Relaxed structures: ZrNb2IrSi4

In ZrNb2IrSi4, every Ir atom was replaced by Ru or Pd. Each began in the structure of ZrNb2IrSi4, and the atoms and the lattice relaxed within its symmetry.

ZrNb2IrSi4 (Pm), relaxed in PBEsol (VASP):
{"group": "Pm", "cell": {"a": 5.052, "b": 3.83, "c": 6.311, "beta": 93.86}, "sites": [["Ir", "1a", 0.6104, 0, 0.3375], ["Nb", "1b", 0.156, 0.5, 0.1785], ["Nb", "1b", 0.3628, 0.5, 0.6769], ["Si", "1a", 0.1457, 0, 0.4458], ["Si", "1a", 0.3682, 0, 0.9608], ["Si", "1b", 0.6527, 0.5, 0.0751], ["Si", "1b", 0.8357, 0.5, 0.5113], ["Zr", "1a", 0.8685, 0, 0.8141]]}
